Relaxed structures: TiMo3Te8

One point defect at a time was put into TiMo3Te8: Ti-on-Mo antisite (site 2 of 2); Mo-on-Te antisite (site 1 of 4); Te vacancy (site 2 of 4). The perfect cell has 24 atoms. Its lattice was held, and the atoms relaxed.

A neutral Ti-on-Mo antisite (site 2 of 2) in TiMo3Te8 (Cm), 24-atom cell, relaxed in r2SCAN+rVV10:
24
Lattice="7.1535 0 0 -3.5768 0 -6.2308 -1.7884 13.981 3.1154" pbc="T T T"
Te -1.776 1.798 -5.189
Te 1.779 1.798 -5.189
Mo 0.001 0 -4.158
Te -3.579 5.215 -4.151
Te -0.002 5.214 -4.152
Te -0.001 8.767 -4.151
Ti 3.579 0 -4.141
Te -3.579 8.766 -4.149
Te 0.002 1.795 -2.096
Te 3.579 1.833 -2.078
Mo -0.002 6.99 -2.077
Mo 3.575 6.989 -2.076
Te -3.564 12.183 -2.074
Te -0.009 12.183 -2.074
Ti 1.803 0 -1.042
Ti 5.354 0 -1.042
Te -1.789 5.215 -1.036
Te 1.786 5.215 -1.034
Te -1.79 8.767 -1.036
Te 1.787 8.766 -1.035
Mo 1.787 6.992 1.04
Mo 5.363 6.991 1.038
Te 1.79 12.148 1.037
Te -1.787 12.186 1.019

A neutral Ti-on-Mo antisite (site 2 of 2) in TiMo3Te8 (Cm), 24-atom cell, relaxed in rVV10:
24
Lattice="7.2679 0 0 -3.634 0 -6.3346 -1.817 13.9839 3.1673" pbc="T T T"
Te -1.811 1.82 -5.278
Te 1.809 1.82 -5.278
Mo -0.001 0 -4.227
Ti 3.633 0 -4.21
Te -3.633 5.188 -4.22
Te 0.001 5.187 -4.219
Te -3.634 8.796 -4.219
Te 0.002 8.796 -4.219
Te -0.001 1.816 -2.127
Te 3.633 1.852 -2.114
Mo 0.001 6.992 -2.111
Mo 3.636 6.99 -2.111
Te -3.628 12.164 -2.111
Te -0.008 12.164 -2.111
Ti 1.829 0 -1.059
Ti 5.437 0 -1.059
Te -1.815 5.188 -1.052
Te 1.817 5.188 -1.052
Te -1.816 8.797 -1.052
Te 1.818 8.796 -1.053
Te -1.818 12.167 1.04
Mo 1.819 6.993 1.056
Mo 5.452 6.992 1.056
Te 1.816 12.132 1.053

A neutral Mo-on-Te antisite (site 1 of 4) in TiMo3Te8 (Cm), 24-atom cell, relaxed in r2SCAN+rVV10:
24
Lattice="7.1535 0 0 -3.5768 0 -6.2308 -1.7884 13.981 3.1154" pbc="T T T"
Te 1.812 1.803 -5.198
Te -1.799 1.843 -5.087
Te -3.509 5.185 -4.164
Te -3.509 8.734 -4.153
Te 0.071 8.744 -4.166
Mo 3.507 0.014 -4.1
Te 0.072 5.193 -4.146
Mo 0.036 0.108 -3.914
Mo -0.602 1.778 -2.284
Te 3.599 1.873 -2.082
Mo 3.647 6.949 -2.085
Mo 0.085 6.982 -2.086
Te -3.588 12.354 -2.069
Te -0.006 12.18 -2.009
Ti 1.566 0.131 -1.191
Te -1.687 5.182 -1.067
Te -1.722 8.737 -1.051
Te 1.849 5.185 -1.043
Te 1.873 8.754 -1.04
Mo 1.858 6.962 1.031
Mo 5.437 6.958 1.024
Te -1.786 12.042 1.053
Te 1.691 12.217 1.061
Ti 3.624 13.884 2.036

A neutral Mo-on-Te antisite (site 1 of 4) in TiMo3Te8 (Cm), 24-atom cell, relaxed in rVV10:
24
Lattice="7.2679 0 0 -3.634 0 -6.3346 -1.817 13.9839 3.1673" pbc="T T T"
Te -1.839 1.834 -5.261
Te 1.845 1.834 -5.269
Te -3.635 5.171 -4.216
Te 0.001 5.171 -4.194
Te -3.629 8.775 -4.207
Te -0.005 8.783 -4.215
Mo 0.007 0.131 -3.977
Mo -0.013 1.754 -2.182
Te 3.635 1.868 -2.142
Mo 0.004 6.997 -2.103
Mo 3.631 6.966 -2.104
Te -3.62 12.241 -2.113
Te -0.012 12.229 -2.114
Ti 1.661 0.035 -1.181
Ti 5.604 0.025 -1.178
Te -1.798 5.171 -1.053
Te 1.799 5.168 -1.051
Te -1.824 8.779 -1.05
Mo 1.812 13.958 -1.051
Te 1.824 8.797 -1.044
Te -1.814 11.996 1.038
Te 1.814 12.188 1.033
Mo 1.817 6.974 1.062
Mo 5.451 6.978 1.063

A neutral Te vacancy (site 2 of 4) in TiMo3Te8 (Cm), 24-atom cell, relaxed in r2SCAN+rVV10:
23
Lattice="7.1535 0 0 -3.5768 0 -6.2308 -1.7884 13.981 3.1154" pbc="T T T"
Te -1.791 1.761 -5.179
Te 1.79 1.755 -5.178
Te -3.568 8.753 -4.15
Te -0.008 8.753 -4.15
Mo -0.003 0.013 -4.116
Mo 3.579 0.002 -4.116
Te -3.613 5.229 -4.125
Te 0.038 5.228 -4.125
Te -0.002 1.839 -2.077
Te 3.578 1.836 -2.077
Te -3.576 12.223 -2.06
Te -0.002 12.224 -2.057
Mo -0.053 6.989 -2.043
Mo 3.631 6.989 -2.042
Ti 1.786 0 -1.131
Te 1.789 5.23 -1.078
Te -1.788 5.205 -1.028
Te 1.789 8.757 -1.026
Mo 1.789 6.974 1.039
Mo 5.365 6.989 0.986
Te -1.788 12.137 1.029
Te 1.787 12.135 1.031
Ti 3.578 13.975 1.984

A neutral Te vacancy (site 2 of 4) in TiMo3Te8 (Cm), 24-atom cell, relaxed in rVV10:
23
Lattice="7.2679 0 0 -3.634 0 -6.3346 -1.817 13.9839 3.1673" pbc="T T T"
Te -1.819 1.795 -5.265
Te 1.818 1.79 -5.267
Mo 0 0.011 -4.203
Mo 3.633 0.002 -4.204
Te -3.668 5.209 -4.199
Te 0.035 5.209 -4.199
Te -3.625 8.786 -4.224
Te -0.007 8.786 -4.225
Te -0.002 1.846 -2.108
Te 3.635 1.842 -2.108
Mo -0.06 6.997 -2.078
Mo 3.695 6.997 -2.078
Te -3.632 12.188 -2.092
Te -0.003 12.185 -2.092
Te 1.818 5.212 -1.098
Te -1.816 5.179 -1.049
Te 1.818 8.791 -1.047
Mo 5.451 6.996 0.992
Mo 1.818 6.98 1.052
Te -1.816 12.127 1.053
Te 1.815 12.127 1.053
Ti -0.003 13.981 2.051
Ti 3.635 13.974 2.051
